Relaxed structures: TiSn2S3Se3

In TiSn2S3Se3, every Ti atom was replaced by V, Ge, Zr or Hf. Each began in the structure of TiSn2S3Se3, and the atoms and the lattice relaxed within its symmetry.

TiSn2S3Se3 (R3), relaxed in rVV10:
{"group": "R3", "cell": {"a": 6.537, "c": 17.834}, "sites": [["S", "9b", 0.0014, 0.6741, 0.7489], ["Se", "9b", 0.0332, 0.3654, 0.2472], ["Sn", "3a", 0, 0, 0.3283], ["Sn", "3a", 0, 0, 0.9941], ["Ti", "3a", 0, 0, 0.6893]]}

TiSn2S3Se3 (R3), relaxed in HSE06+D3(BJ):
{"group": "R3", "cell": {"a": 6.318, "c": 17.417}, "sites": [["S", "9b", 0.0037, 0.6679, 0.9173], ["Se", "9b", 0.001, 0.3079, 0.4195], ["Sn", "3a", 0, 0, 0.004], ["Sn", "3a", 0, 0, 0.6697], ["Ti", "3a", 0, 0, 0.3159]]}

VSn2S3Se3 (R3), relaxed in rVV10:
{"group": "R3", "cell": {"a": 6.574, "c": 17.27}, "sites": [["S", "9b", 0.0285, 0.671, 0.9169], ["Se", "9b", 0.003, 0.2928, 0.4198], ["Sn", "3a", 0, 0, 0.0081], ["Sn", "3a", 0, 0, 0.6723], ["V", "3a", 0, 0, 0.3098]]}

VSn2S3Se3 (R3), relaxed in HSE06+D3(BJ):
{"group": "R3", "cell": {"a": 6.333, "c": 16.836}, "sites": [["S", "9b", 0.0235, 0.6714, 0.9171], ["Se", "9b", 0.0036, 0.2964, 0.4197], ["Sn", "3a", 0, 0, 0.0074], ["Sn", "3a", 0, 0, 0.6704], ["V", "3a", 0, 0, 0.3121]]}

GeSn2S3Se3 (R3), relaxed in rVV10:
{"group": "R3", "cell": {"a": 6.513, "c": 17.774}, "sites": [["Ge", "3a", 0, 0, 0.3319], ["S", "9b", 0.0182, 0.6693, 0.9157], ["Se", "9b", 0.0028, 0.3206, 0.4204], ["Sn", "3a", 0, 0, 0.6624], ["Sn", "3a", 0, 0, 0.9975]]}

GeSn2S3Se3 (R3), relaxed in HSE06+D3(BJ):
{"group": "R3", "cell": {"a": 6.281, "c": 17.488}, "sites": [["Ge", "3a", 0, 0, 0.6683], ["S", "9b", 0.0025, 0.6863, 0.7497], ["Se", "9b", 0.0163, 0.347, 0.2475], ["Sn", "3a", 0, 0, 0.0024], ["Sn", "3a", 0, 0, 0.3376]]}

ZrSn2S3Se3 (R3), relaxed in rVV10:
{"group": "R3", "cell": {"a": 6.642, "c": 18.083}, "sites": [["S", "9b", 0.0126, 0.6788, 0.0823], ["Se", "9b", 0.0007, 0.3103, 0.5803], ["Sn", "3a", 0, 0, 0.3267], ["Sn", "3a", 0, 0, 0.994], ["Zr", "3a", 0, 0, 0.6913]]}

ZrSn2S3Se3 (R3), relaxed in HSE06+D3(BJ):
{"group": "R3", "cell": {"a": 6.43, "c": 17.652}, "sites": [["S", "9b", 0.0174, 0.6833, 0.0827], ["Se", "9b", 0.0012, 0.3166, 0.5801], ["Sn", "3a", 0, 0, 0.3281], ["Sn", "3a", 0, 0, 0.9957], ["Zr", "3a", 0, 0, 0.6876]]}

HfSn2S3Se3 (R3), relaxed in HSE06+D3(BJ):
{"group": "R3", "cell": {"a": 6.413, "c": 17.693}, "sites": [["Hf", "3a", 0, 0, 0.3168], ["S", "9b", 0.0008, 0.6555, 0.2503], ["Se", "9b", 0.0148, 0.347, 0.0865], ["Sn", "3a", 0, 0, 0.0026], ["Sn", "3a", 0, 0, 0.6702]]}

HfSn2S3Se3 (R3), held on the lattice of TiSn2S3Se3, relaxed in r2SCAN+D3(BJ):
{"group": "R3", "cell": {"a": 6.4, "c": 18.071}, "sites": [["Hf", "3a", 0, 0, 0.683], ["S", "9b", 0.0104, 0.6764, 0.0822], ["Se", "9b", 0.0009, 0.3188, 0.581], ["Sn", "3a", 0, 0, 0.3299], ["Sn", "3a", 0, 0, 0.9972]]}

HfSn2S3Se3 (R3), held on the lattice of TiSn2S3Se3, relaxed in rVV10:
{"group": "R3", "cell": {"a": 6.54, "c": 17.813}, "sites": [["Hf", "3a", 0, 0, 0.6875], ["S", "9b", 0.0083, 0.6744, 0.0847], ["Se", "9b", 0.0009, 0.312, 0.5784], ["Sn", "3a", 0, 0, 0.328], ["Sn", "3a", 0, 0, 0.9953]]}

HfSn2S3Se3 (R3), held on the lattice of TiSn2S3Se3, relaxed in HSE06+D3(BJ):
{"group": "R3", "cell": {"a": 6.318, "c": 17.417}, "sites": [["Hf", "3a", 0, 0, 0.3175], ["S", "9b", 0.0011, 0.6555, 0.2479], ["Se", "9b", 0.0148, 0.3466, 0.0888], ["Sn", "3a", 0, 0, 0.0022], ["Sn", "3a", 0, 0, 0.6701]]}
